Relaxed structures: Co

In pure Co, a fraction x of the Co atoms was replaced by Cu. Every composition used one cell of 4 atoms, and the atoms and the lattice relaxed.

Co3Cu (Pm-3m), spin-polarized, relaxed in PBE (GPAW):
{"group": "Pm-3m", "cell": {"a": 3.558}, "sites": [["Co", "3c", 0, 0.5, 0.5], ["Cu", "1a", 0, 0, 0]]}
